Relaxed structures from a DFT study of interstitial Si in GeAsSe (Pnna)

They can include metastable forms and reference structures, such as a clean host or a free molecule. Learned potentials proposed many of the starting structures, and made any amorphous part.

A periodic cell (As16Ge16Se16Si, charge +2), relaxed in r2SCAN+rVV10:
49
Lattice="10.1717 0 0 0 10.1885 0 0 0 11.9088" pbc="T T T"
Si 3.836 10.187 0.55
Se 7.346 1.508 1.296
Se 1.89 1.808 1.32
Se 5.744 8.345 1.31
Se 0.282 8.63 1.257
As 4.736 4.192 1.511
As 2.952 5.877 1.463
As 9.796 4.166 1.585
As 8.032 5.941 1.592
Ge 1.159 0.02 2.767
Ge 6.462 10.117 2.795
Ge 3.572 2.586 2.941
Ge 4.047 7.532 2.898
Ge 8.655 2.541 3.017
Ge 9.156 7.604 2.993
Ge 1.295 5.073 3.152
Ge 6.351 5.069 3.178
As 4.661 0.819 4.245
As 2.919 9.262 4.223
As 9.736 0.862 4.448
As 8.042 9.24 4.457
Se 5.382 6.647 4.646
Se 0.462 6.712 4.631
Se 7.192 3.445 4.662
Se 2.256 3.53 4.668
Se 9.81 3.545 7.24
Se 7.934 6.653 7.221
Se 4.695 3.465 7.368
Se 2.952 6.761 7.356
As 2.12 0.937 7.46
As 7.251 0.926 7.522
As 0.403 9.338 7.506
As 5.522 9.338 7.454
Ge 8.881 5.115 8.732
Ge 3.802 5.106 8.832
Ge 1.021 2.594 8.926
Ge 1.406 7.631 8.927
Ge 6.574 7.642 8.902
Ge 3.816 0.04 8.982
Ge 6.232 2.614 8.967
Ge 8.902 0.015 9.107
As 2.08 4.271 10.393
As 7.254 4.287 10.438
As 0.336 5.993 10.393
As 5.492 5.992 10.378
Se 4.563 1.641 10.604
Se 9.774 1.632 10.581
Se 3.066 8.614 10.589
Se 8.001 8.589 10.559

A periodic cell (As16Ge16Se16Si, charge +4), relaxed in r2SCAN+rVV10:
49
Lattice="10.1717 0 0 0 10.1885 0 0 0 11.9088" pbc="T T T"
Si 3.776 0.021 0.149
Se 2.316 1.43 1.329
Se 7.21 1.624 1.337
Se 0.476 8.535 1.302
Se 5.276 8.795 1.27
As 9.822 4.145 1.546
As 2.956 5.896 1.532
As 8.115 5.889 1.49
As 4.723 4.194 1.564
Ge 6.392 0.083 2.903
Ge 9.179 7.574 2.928
Ge 1.238 10.07 2.914
Ge 8.649 2.564 2.998
Ge 3.767 2.58 3.136
Ge 6.419 5.1 3.11
Ge 3.881 7.578 3.064
Ge 1.265 5.071 3.152
As 9.729 0.868 4.411
As 8.048 9.224 4.379
As 4.717 0.836 4.543
Se 5.57 6.823 4.513
As 2.909 9.277 4.527
Se 2.118 3.388 4.585
Se 7.268 3.548 4.669
Se 0.372 6.653 4.653
Se 7.934 6.655 7.248
Se 9.808 3.515 7.27
As 2.036 0.92 7.408
Se 4.631 3.43 7.402
Se 2.978 6.795 7.399
As 0.297 9.332 7.446
As 5.58 9.304 7.402
As 7.316 0.893 7.475
Ge 8.877 5.1 8.737
Ge 3.808 0.019 8.816
Ge 6.332 2.653 8.819
Ge 1.267 7.581 8.799
Ge 3.785 5.105 8.883
Ge 6.59 7.651 8.934
Ge 1.019 2.571 8.959
Ge 8.903 0.024 9.145
As 7.239 4.244 10.421
As 2.053 4.277 10.425
As 0.324 6.006 10.393
As 5.508 5.975 10.387
Se 4.484 1.627 10.533
Se 3.096 8.595 10.501
Se 9.818 1.596 10.636
Se 7.975 8.627 10.6

A periodic cell (As16Ge16Se16Si), relaxed in r2SCAN+rVV10:
49
Lattice="10.1717 0 0 0 10.1885 0 0 0 11.9088" pbc="T T T"
Se 0.296 8.514 1.319
Se 5.512 8.513 1.258
Se 2.061 1.54 1.356
Se 7.332 1.557 1.397
As 2.966 5.855 1.514
As 4.733 4.138 1.563
As 9.825 4.063 1.744
As 8.06 5.731 1.853
Ge 6.372 10.098 2.787
Ge 3.589 2.452 2.93
Ge 4.051 7.572 2.902
Ge 1.23 10.097 2.859
Ge 9.157 7.549 3.063
Ge 8.671 2.428 3.17
Ge 1.359 5.043 3.225
Ge 6.264 4.906 3.337
As 4.694 0.809 4.367
As 2.974 9.232 4.375
As 7.972 9.187 4.438
As 9.75 0.725 4.54
Se 5.39 6.648 4.65
Se 2.348 3.487 4.678
Se 0.495 6.682 4.694
Se 7.202 3.344 4.836
Se 9.91 3.411 7.077
Se 7.997 6.71 7.074
As 7.221 0.976 7.33
Se 2.997 6.716 7.27
Se 4.676 3.468 7.352
As 0.6 9.424 7.354
As 5.463 9.364 7.367
As 2.326 1.016 7.505
Ge 8.941 5.053 8.466
Ge 6.572 7.655 8.709
Ge 9.011 0.165 8.802
Ge 3.842 5.136 8.817
Ge 1.119 2.654 8.891
Ge 1.576 7.778 8.872
Ge 6.25 2.587 8.951
Ge 3.928 0.049 9.117
Si 0.415 5.968 9.893
As 7.367 4.412 10.271
As 5.579 6.067 10.307
Se 7.968 8.828 10.327
As 2.077 4.36 10.405
Se 9.807 1.658 10.463
Se 4.923 1.532 10.645
Se 2.956 8.654 10.585
As 8.864 6.757 11.38

A periodic cell (As16Ge16Se16Si, charge +1, atomic moments summing to 0.6 μB), relaxed in r2SCAN+rVV10:
49
Lattice="10.1717 0 0 0 10.1885 0 0 0 11.9088" pbc="T T T"
Se 5.537 8.482 1.242
Se 2.076 1.523 1.299
Se 0.33 8.42 1.343
Se 7.341 1.536 1.378
As 4.734 4.124 1.54
As 2.961 5.832 1.524
As 9.871 4.024 1.755
As 8.121 5.693 1.887
Ge 1.234 10.098 2.803
Ge 6.389 10.072 2.768
Ge 3.594 2.425 2.902
Ge 4.075 7.544 2.88
Ge 8.681 2.4 3.149
Ge 9.179 7.514 3.119
Ge 6.254 4.886 3.315
Ge 1.379 5.015 3.259
As 4.695 0.777 4.338
As 2.965 9.21 4.315
As 7.985 9.185 4.445
As 9.777 0.704 4.507
Se 5.417 6.636 4.637
Se 2.357 3.423 4.674
Se 0.511 6.644 4.737
Se 7.218 3.342 4.807
Se 9.924 3.474 7.092
Se 8.012 6.753 7.077
As 7.231 1.023 7.339
Se 4.682 3.532 7.341
Se 2.962 6.746 7.282
As 0.59 9.448 7.378
As 5.473 9.408 7.391
As 2.315 1.037 7.512
Ge 8.92 5.091 8.478
Ge 6.575 7.68 8.71
Ge 9.01 0.204 8.823
Ge 3.815 5.17 8.819
Ge 6.186 2.591 8.935
Ge 1.115 2.675 8.904
Ge 1.558 7.806 8.906
Ge 3.905 0.068 9.131
Si 0.416 5.977 9.937
As 7.317 4.369 10.233
As 5.569 6.079 10.294
Se 7.948 8.883 10.334
As 2.08 4.367 10.42
Se 9.794 1.7 10.478
Se 2.961 8.67 10.609
Se 4.886 1.579 10.65
As 8.765 6.725 11.389

A periodic cell (As16Ge16Se16Si, charge +3, atomic moments summing to 0.6 μB), relaxed in r2SCAN+rVV10:
49
Lattice="10.1717 0 0 0 10.1885 0 0 0 11.9088" pbc="T T T"
Si 3.716 0.028 0.188
Se 0.484 8.57 1.328
Se 5.278 8.777 1.333
Se 2.293 1.518 1.441
Se 7.203 1.623 1.359
As 8.106 5.906 1.458
As 4.724 4.202 1.598
As 9.824 4.169 1.558
As 2.961 5.907 1.57
Ge 6.375 0.082 2.929
Ge 9.172 7.578 2.922
Ge 8.654 2.571 3.002
Ge 1.241 10.097 2.959
Ge 6.436 5.116 3.118
Ge 3.917 7.586 3.094
Ge 3.746 2.612 3.191
Ge 1.267 5.073 3.181
As 9.708 0.873 4.436
As 8.041 9.215 4.39
As 4.711 0.851 4.581
Se 5.593 6.803 4.556
As 2.917 9.277 4.563
Se 2.112 3.438 4.668
Se 7.29 3.572 4.68
Se 0.355 6.664 4.661
Se 9.79 3.487 7.244
Se 2.975 6.697 7.216
Se 7.951 6.669 7.236
Se 4.676 3.473 7.263
As 2.07 0.911 7.411
As 0.317 9.33 7.446
As 5.561 9.3 7.44
As 7.309 0.883 7.489
Ge 8.873 5.085 8.711
Ge 1.37 7.556 8.731
Ge 6.255 2.638 8.801
Ge 3.808 5.099 8.761
Ge 3.795 0.001 8.889
Ge 1.028 2.564 8.93
Ge 6.587 7.63 8.933
Ge 8.902 10.183 9.15
As 0.359 5.988 10.299
As 7.218 4.244 10.364
As 2.102 4.272 10.35
As 5.473 5.961 10.352
Se 4.571 1.612 10.544
Se 2.941 8.575 10.486
Se 9.832 1.586 10.618
Se 7.962 8.601 10.614

A periodic cell (As16Ge16Se16Si, charge +3, atomic moments summing to 0.6 μB), relaxed in r2SCAN+rVV10:
49
Lattice="10.1717 0 0 0 10.1885 0 0 0 11.9088" pbc="T T T"
Si 1.637 7.193 0.209
Se 5.407 8.643 1.291
Se 0.143 8.715 1.253
Se 2.155 1.569 1.404
Se 6.936 1.841 1.52
As 8.059 5.846 1.535
As 5.092 3.676 1.621
As 9.822 4.122 1.591
As 2.982 5.819 1.672
Ge 4.036 7.628 2.941
Ge 1.29 10.157 2.887
Ge 6.182 10.183 2.913
Ge 9.017 7.523 3.033
Ge 3.578 2.419 3.116
Ge 8.669 2.593 3.132
Ge 6.438 5.009 3.218
Ge 1.228 5.062 3.225
As 9.713 0.801 4.426
As 7.924 9.252 4.391
As 2.866 9.151 4.478
As 4.575 0.761 4.603
Se 5.41 6.623 4.598
Se 2.283 3.594 4.734
Se 0.371 6.735 4.657
Se 7.432 3.631 4.842
Se 4.822 3.575 7.242
Se 2.942 6.69 7.248
Se 9.928 3.687 7.347
Se 7.984 6.744 7.343
As 2.123 0.984 7.497
As 0.391 9.373 7.504
As 5.532 9.359 7.517
As 7.277 0.916 7.562
Ge 3.869 5.109 8.744
Ge 8.756 5.099 8.804
Ge 1.531 7.679 8.844
Ge 3.833 0.139 9.03
Ge 1.056 2.589 9.017
Ge 6.147 2.595 8.957
Ge 6.571 7.709 9.016
Ge 8.921 0.035 9.165
As 0.532 5.958 10.311
As 2.272 4.198 10.415
As 5.45 6.019 10.398
As 7.169 4.267 10.459
Se 4.632 1.715 10.582
Se 2.954 8.524 10.625
Se 9.776 1.663 10.653
Se 8.02 8.637 10.663

A periodic cell (As16Ge16Se16Si, charge +2), relaxed in r2SCAN+rVV10:
49
Lattice="10.1717 0 0 0 10.1885 0 0 0 11.9088" pbc="T T T"
Se 7.205 1.58 1.171
Se 5.482 8.553 1.162
Se 2.081 1.591 1.295
Se 0.384 8.618 1.25
As 4.661 4.106 1.426
As 8.019 6.018 1.371
As 9.829 4.34 1.608
As 2.865 5.793 1.601
Ge 6.31 10.182 2.687
Ge 1.221 0.001 2.802
Ge 8.652 2.439 2.825
Ge 3.999 7.729 2.806
Ge 3.529 2.523 2.931
Ge 9.101 7.665 2.865
Ge 6.324 5.11 2.965
Ge 1.242 5.099 3.335
As 4.671 0.876 4.329
As 7.956 9.292 4.305
As 9.704 0.872 4.385
As 2.92 9.301 4.356
Se 7.38 3.607 4.457
Se 5.283 6.617 4.466
Se 0.267 6.753 4.648
Se 2.195 3.471 4.694
As 7.26 0.902 7.286
Se 4.673 3.498 7.257
Se 8.046 6.698 7.282
As 5.482 9.302 7.262
Se 2.61 6.46 7.424
As 2.119 0.875 7.533
Se 10.034 3.739 7.454
As 0.388 9.295 7.516
Ge 6.206 2.531 8.793
Ge 6.505 7.686 8.787
Ge 3.787 4.998 8.855
Ge 8.89 5.204 8.91
Ge 8.818 0.063 9
Ge 3.894 10.129 8.97
Ge 1.072 2.475 9.069
Ge 1.431 7.718 9.07
As 7.149 4.223 10.328
As 5.475 6.03 10.283
Se 5.015 1.354 10.485
Se 7.671 8.852 10.5
Se 9.673 1.602 10.599
As 2.686 3.536 10.565
As 10.004 6.662 10.617
Se 3.013 8.613 10.569
Si 1.264 5.07 11.653

A periodic cell (As16Ge16Se16Si, charge +2), relaxed in r2SCAN+rVV10:
49
Lattice="10.1717 0 0 0 10.1885 0 0 0 11.9088" pbc="T T T"
Si 4.826 1.189 0.934
Se 5.364 8.795 1.244
Se 7.576 1.246 1.289
Se 0.427 8.572 1.338
Se 2.116 1.665 1.43
As 2.91 5.93 1.496
As 8.098 5.921 1.512
As 4.647 4.179 1.586
As 9.828 4.173 1.568
Ge 3.949 7.649 2.931
Ge 1.252 10.158 2.881
Ge 8.705 2.538 3.014
Ge 9.168 7.596 2.98
Ge 6.498 10.088 2.959
Ge 6.379 5.1 3.083
Ge 3.567 2.623 3.156
Ge 1.278 5.096 3.195
As 4.718 0.873 4.45
As 2.945 9.295 4.443
As 9.771 0.872 4.481
Se 5.494 6.766 4.513
As 8.106 9.187 4.542
Se 7.168 3.444 4.575
Se 0.371 6.674 4.68
Se 2.153 3.58 4.78
Se 2.913 6.698 7.226
Se 4.749 3.51 7.274
Se 9.708 3.472 7.283
Se 7.926 6.647 7.252
As 2.092 0.894 7.436
As 7.263 0.906 7.549
As 0.358 9.303 7.477
As 5.521 9.325 7.486
Ge 3.794 5.116 8.732
Ge 8.853 5.098 8.765
Ge 1.018 2.562 8.913
Ge 6.206 2.628 8.92
Ge 1.468 7.627 8.876
Ge 6.566 7.638 8.931
Ge 3.745 10.123 8.985
Ge 8.919 10.178 9.141
As 2.095 4.266 10.325
As 0.364 5.993 10.322
Se 4.461 1.728 10.444
As 7.187 4.285 10.432
As 5.426 5.996 10.357
Se 2.876 8.606 10.55
Se 9.867 1.561 10.623
Se 7.979 8.584 10.599

A periodic cell (As16Ge16Se16Si, charge +1, atomic moments summing to 0.6 μB), relaxed in r2SCAN+rVV10:
49
Lattice="10.1717 0 0 0 10.1885 0 0 0 11.9088" pbc="T T T"
Se 5.542 8.616 1.247
Se 2.171 1.601 1.325
Se 7.261 1.622 1.341
Se 0.255 8.721 1.252
As 9.812 4.257 1.514
As 3.133 5.867 1.508
As 8.046 5.967 1.532
As 4.83 4.107 1.597
Ge 1.254 0.008 2.8
Ge 6.378 0.004 2.805
Ge 4.12 7.636 2.875
Ge 9.124 7.663 2.934
Ge 3.608 2.512 2.997
Ge 8.727 2.528 2.995
Ge 1.359 5.11 3.09
Ge 6.433 5.072 3.186
As 2.946 9.242 4.331
As 4.675 0.827 4.41
As 9.77 0.858 4.442
As 8.021 9.286 4.411
Se 2.201 3.533 4.627
Se 0.435 6.724 4.551
Se 5.441 6.684 4.597
Se 7.36 3.522 4.691
Se 7.555 6.403 6.932
Se 2.842 6.506 7.161
As 0.543 9.592 7.177
Se 9.813 3.487 7.258
Se 4.629 3.443 7.415
As 5.424 9.341 7.448
As 7.175 0.924 7.486
As 2.26 1.162 7.509
Ge 8.583 5.026 8.539
Ge 1.445 7.814 8.559
Ge 6.458 7.523 8.691
Ge 9.011 0.023 8.852
Ge 3.712 5.088 8.858
Ge 0.982 2.631 9.044
Ge 3.782 0.025 9.099
Ge 6.076 2.495 9.057
Si 9.894 6.614 9.659
Se 8.306 8.279 10.242
As 7.123 4.269 10.382
As 5.405 6.056 10.363
Se 2.741 8.551 10.418
Se 9.713 1.507 10.568
As 2.267 4.051 10.555
Se 4.812 1.382 10.72
As 0.891 5.889 11.525

A periodic cell (As16Ge16Se16Si, charge +2), relaxed in r2SCAN+rVV10:
49
Lattice="10.1717 0 0 0 10.1885 0 0 0 11.9088" pbc="T T T"
Se 7.215 1.664 1.221
Se 2.218 1.639 1.292
Se 5.622 8.609 1.312
Se 0.316 8.732 1.252
As 3.14 5.993 1.53
As 7.955 6.196 1.512
As 4.802 4.195 1.59
As 9.782 4.527 1.563
Ge 1.325 0.04 2.765
Ge 6.39 0.102 2.799
Ge 8.756 2.532 2.783
Ge 3.591 2.595 2.988
Ge 4.162 7.7 2.958
Ge 9.127 7.799 2.955
Ge 1.397 5.26 3.145
Ge 6.415 5.166 3.162
As 9.845 1 4.346
As 4.692 0.926 4.401
As 2.979 9.33 4.366
As 8.069 9.457 4.406
Se 7.583 3.643 4.531
Se 2.147 3.586 4.61
Se 0.402 6.824 4.593
Se 5.444 6.69 4.671
Se 7.59 6.35 6.923
Se 2.776 6.436 7.196
As 0.499 9.482 7.222
Se 9.836 3.411 7.271
Se 4.607 3.378 7.401
As 5.419 9.259 7.444
As 7.165 0.852 7.491
As 2.235 1.038 7.513
Ge 8.56 4.931 8.526
Ge 1.401 7.719 8.629
Ge 6.455 7.44 8.677
Ge 3.702 5.02 8.856
Ge 8.979 10.136 8.884
Ge 6.047 2.418 9.045
Ge 0.985 2.514 9.05
Ge 3.778 10.112 9.098
Si 9.832 6.5 9.715
Se 8.268 8.202 10.269
As 7.099 4.192 10.363
As 5.399 5.992 10.353
Se 2.712 8.496 10.452
Se 9.709 1.428 10.585
As 2.294 3.905 10.571
Se 4.762 1.327 10.708
As 0.863 5.681 11.58

A periodic cell (As16Ge16Se16Si), relaxed in r2SCAN+rVV10:
49
Lattice="10.1717 0 0 0 10.1885 0 0 0 11.9088" pbc="T T T"
Se 5.513 8.644 1.246
Se 2.155 1.574 1.345
Se 0.212 8.737 1.262
Se 7.296 1.618 1.39
As 9.838 4.282 1.389
As 3.169 5.844 1.501
As 8.032 5.941 1.514
As 4.846 4.073 1.618
Ge 1.218 0 2.839
Ge 6.38 0.007 2.822
Ge 4.122 7.622 2.872
Ge 9.096 7.636 2.93
Ge 3.599 2.49 3.009
Ge 8.795 2.581 3.031
Ge 1.349 5.08 3.023
Ge 6.457 5.032 3.201
As 2.937 9.216 4.331
As 4.662 0.81 4.426
As 8.002 9.248 4.425
As 9.732 0.827 4.488
Se 0.441 6.69 4.511
Se 2.174 3.523 4.612
Se 5.456 6.673 4.585
Se 7.293 3.46 4.728
Se 7.546 6.395 6.923
Se 2.854 6.505 7.171
As 0.568 9.606 7.156
Se 9.797 3.486 7.268
Se 4.623 3.45 7.426
As 5.421 9.367 7.438
As 7.18 0.935 7.468
As 2.275 1.198 7.506
Ge 8.589 5.046 8.551
Ge 1.44 7.819 8.56
Ge 6.448 7.531 8.669
Ge 9.023 0.026 8.823
Ge 3.697 5.081 8.883
Ge 3.774 0.027 9.099
Ge 6.081 2.494 9.056
Ge 0.991 2.654 9.054
Si 9.909 6.617 9.691
Se 8.298 8.294 10.208
As 7.127 4.269 10.38
As 5.412 6.061 10.357
Se 2.769 8.516 10.42
Se 9.723 1.492 10.556
As 2.221 4.114 10.57
Se 4.82 1.382 10.714
As 0.984 6.074 11.529

A periodic cell (As16Ge16Se16Si, charge +1, atomic moments summing to 0.6 μB), relaxed in r2SCAN+rVV10:
49
Lattice="10.1717 0 0 0 10.1885 0 0 0 11.9088" pbc="T T T"
Se 5.448 8.585 1.216
Se 2.079 1.582 1.314
Se 7.206 1.589 1.286
Se 0.375 8.629 1.255
As 4.68 4.111 1.438
As 8.04 5.957 1.385
As 9.819 4.229 1.503
As 2.907 5.838 1.521
Ge 1.198 0.003 2.836
Ge 9.094 7.635 2.847
Ge 6.31 10.171 2.751
Ge 3.544 2.523 2.929
Ge 4.005 7.709 2.865
Ge 8.646 2.461 2.96
Ge 6.339 5.093 3.007
Ge 1.238 5.075 3.191
As 7.958 9.231 4.335
As 4.651 0.882 4.363
As 2.91 9.308 4.386
As 9.684 0.812 4.462
Se 5.336 6.622 4.517
Se 2.192 3.512 4.645
Se 7.3 3.605 4.569
Se 0.284 6.69 4.585
Se 4.68 3.49 7.245
As 7.263 0.907 7.299
Se 8.022 6.694 7.255
As 5.477 9.325 7.264
Se 9.994 3.72 7.432
Se 2.647 6.472 7.373
As 2.119 0.917 7.512
As 0.408 9.315 7.493
Ge 6.208 2.544 8.801
Ge 3.789 5.002 8.827
Ge 6.498 7.693 8.779
Ge 8.887 5.217 8.889
Ge 8.828 0.044 8.998
Ge 1.457 7.721 9.021
Ge 3.889 10.172 8.963
Ge 1.051 2.491 9.062
As 7.154 4.243 10.328
As 5.464 6.038 10.275
Se 5.015 1.375 10.491
As 2.663 3.586 10.523
Se 3.036 8.613 10.531
Se 7.67 8.842 10.495
Se 9.664 1.596 10.597
As 10.038 6.667 10.551
Si 1.284 5.117 11.639

A periodic cell (As32Ge32Se32Si, charge +2), relaxed in r2SCAN+rVV10:
97
Lattice="10.1717 10.1885 0 10.1717 -10.1885 0 10.1717 0 -11.9088" pbc="T T T"
Se 17.415 1.574 -10.754
Se 20.768 -1.681 -10.664
Se 15.683 -1.607 -10.748
Se 25.858 -1.644 -10.575
Se 22.559 1.479 -10.606
Se 27.584 1.62 -10.569
Se 12.337 1.651 -10.647
Se 20.713 8.681 -10.608
As 19.957 -5.996 -10.387
As 18.209 -4.25 -10.445
As 23.321 -4.21 -10.399
As 25.052 4.074 -10.433
As 14.889 4.224 -10.43
As 18.212 6.1 -10.45
As 20.016 4.381 -10.294
As 23.248 5.795 -10.288
Ge 16.546 -0.008 -9.214
Ge 14.191 -2.414 -9.107
Ge 21.676 -0.138 -9.131
Ge 26.714 -0.008 -9.094
Ge 11.424 0.108 -9.124
Ge 18.904 2.402 -9.123
Ge 19.316 -2.594 -9.009
Ge 13.774 2.584 -8.994
Ge 18.83 -7.596 -8.912
Ge 16.518 -5.101 -8.852
Ge 24.438 -2.606 -8.911
Ge 23.932 2.463 -8.94
Ge 16.578 5.099 -8.853
Ge 19.32 7.717 -8.944
Ge 21.636 -5.091 -8.803
Ge 21.628 5.091 -8.565
As 18.213 -0.901 -7.61
As 13.127 -0.807 -7.574
As 19.983 0.813 -7.596
As 14.9 0.905 -7.606
As 23.328 -0.948 -7.48
As 8.056 -0.83 -7.482
As 25.043 0.835 -7.488
As 9.78 0.947 -7.482
Se 15.416 -3.558 -7.429
Se 17.7 3.562 -7.441
Se 17.418 -6.601 -7.272
Se 20.715 -3.509 -7.309
Se 12.385 3.526 -7.304
Se 15.701 6.615 -7.269
Se 10.542 -3.426 -7.227
Se 22.545 3.426 -7.227
Se 14.916 -6.676 -4.663
Se 7.979 -3.532 -4.655
Se 13.043 -3.543 -4.683
Se 20.02 3.519 -4.685
Se 18.246 -3.476 -4.588
As 15.654 -0.893 -4.601
As 17.412 0.876 -4.616
Se 14.825 3.462 -4.608
Se 10.021 3.703 -4.452
As 5.477 -0.883 -4.396
As 10.565 -0.881 -4.384
As 20.758 -0.886 -4.37
As 7.227 0.861 -4.404
As 12.303 0.867 -4.385
As 22.49 0.867 -4.395
Se 12.843 6.463 -4.443
Ge 8.922 -5.106 -3.173
Ge 13.978 -5.098 -3.175
Ge 16.702 -2.492 -3.066
Ge 16.372 2.487 -3.079
Ge 11.225 -7.63 -2.992
Ge 6.573 -2.574 -2.995
Ge 11.676 -2.567 -2.995
Ge 6.151 2.569 -2.994
Ge 13.991 4.986 -3.006
Ge 8.908 5.192 -2.987
Ge 14.058 -0.069 -2.903
Ge 19.007 0.073 -2.901
Ge 3.832 0.026 -2.795
Ge 8.883 -0.023 -2.796
Ge 11.263 2.47 -2.845
Ge 11.629 7.719 -2.827
As 12.321 -5.967 -1.559
As 10.573 -4.22 -1.564
As 15.633 -4.153 -1.598
As 17.426 4.156 -1.596
As 7.181 4.256 -1.524
As 15.703 5.936 -1.536
Se 9.736 -8.545 -1.376
Se 13.157 -1.638 -1.383
Se 17.874 -1.312 -1.372
Se 15.199 1.316 -1.378
Se 7.983 -1.628 -1.325
Se 9.771 1.549 -1.262
Se 4.722 1.642 -1.325
As 12.852 3.541 -1.322
As 10.054 6.639 -1.295
Se 2.938 -1.528 -1.249
Si 11.461 5.09 -0.21

A periodic cell (As32Ge32Se32Si, charge +4), relaxed in r2SCAN+rVV10:
97
Lattice="10.1717 10.1885 0 10.1717 -10.1885 0 10.1717 0 -11.9088" pbc="T T T"
Si 13.981 0.007 -11.757
Se 20.757 -1.616 -10.623
Se 25.813 -1.628 -10.614
Se 15.463 -1.393 -10.6
Se 12.509 1.396 -10.574
Se 17.427 1.602 -10.577
Se 22.539 1.608 -10.609
Se 27.599 1.587 -10.62
Se 20.75 8.572 -10.581
As 14.883 -5.986 -10.371
As 19.951 -5.984 -10.384
As 13.13 -4.25 -10.374
As 18.242 -4.227 -10.406
As 23.3 -4.221 -10.37
As 14.883 4.232 -10.352
As 18.22 5.955 -10.362
As 19.968 4.206 -10.349
Ge 21.648 -0.004 -9.142
Ge 26.7 -0.016 -9.139
Ge 18.81 -7.629 -8.954
Ge 19.358 -2.571 -8.961
Ge 11.409 -0.12 -8.971
Ge 16.582 0.105 -8.983
Ge 24.391 -2.54 -8.938
Ge 23.955 2.535 -8.936
Ge 18.865 2.564 -8.912
Ge 19.305 7.613 -8.916
Ge 16.569 -5.097 -8.808
Ge 21.608 -5.08 -8.793
Ge 14.058 -2.605 -8.811
Ge 13.934 2.606 -8.8
Ge 16.552 5.118 -8.738
Ge 21.631 5.075 -8.743
As 8.029 -0.873 -7.528
As 18.261 -0.908 -7.502
As 23.298 -0.864 -7.514
As 9.742 0.909 -7.492
As 19.978 0.867 -7.54
As 25.058 0.865 -7.521
Se 15.768 -3.357 -7.393
As 13.113 -0.874 -7.358
As 14.899 0.884 -7.366
Se 12.245 3.382 -7.375
Se 17.448 -6.637 -7.262
Se 10.58 -3.49 -7.262
Se 20.726 -3.529 -7.254
Se 17.435 3.504 -7.259
Se 22.579 3.519 -7.256
Se 15.61 6.685 -7.254
Se 13.109 -3.583 -4.658
Se 8.018 -3.488 -4.662
Se 19.93 3.489 -4.669
Se 14.84 3.581 -4.655
Se 18.112 -3.533 -4.625
Se 9.822 3.527 -4.623
Se 14.827 -6.865 -4.507
As 5.575 -0.882 -4.506
As 22.371 0.891 -4.514
Se 13.131 6.871 -4.493
As 10.6 -0.897 -4.402
As 15.627 -0.866 -4.379
As 20.589 -0.827 -4.429
As 7.357 0.835 -4.446
As 12.318 0.878 -4.389
As 17.344 0.907 -4.405
Ge 8.891 -5.092 -3.172
Ge 13.965 -5.118 -3.101
Ge 3.812 0.027 -3.075
Ge 6.409 2.632 -3.127
Ge 8.883 5.098 -3.137
Ge 13.99 5.124 -3.095
Ge 11.385 7.583 -3.115
Ge 11.174 -7.619 -3
Ge 11.711 -2.574 -2.998
Ge 6.614 -2.548 -2.997
Ge 16.728 -2.532 -2.958
Ge 11.228 2.55 -2.955
Ge 16.246 2.59 -2.991
Ge 8.976 -0.027 -2.768
Ge 13.975 0.015 -2.773
Ge 18.974 0.06 -2.763
As 10.546 -4.197 -1.568
As 17.402 4.223 -1.56
As 12.255 -5.959 -1.533
As 5.521 -4.201 -1.539
As 15.628 -4.206 -1.528
As 12.306 4.245 -1.52
As 7.217 4.251 -1.488
As 10.54 5.974 -1.497
Se 3.063 -1.566 -1.382
Se 4.561 1.598 -1.354
Se 9.83 -8.601 -1.295
Se 13.096 -1.616 -1.316
Se 18.149 -1.588 -1.298
Se 7.946 -1.546 -1.298
Se 9.799 1.619 -1.293
Se 14.85 1.646 -1.309
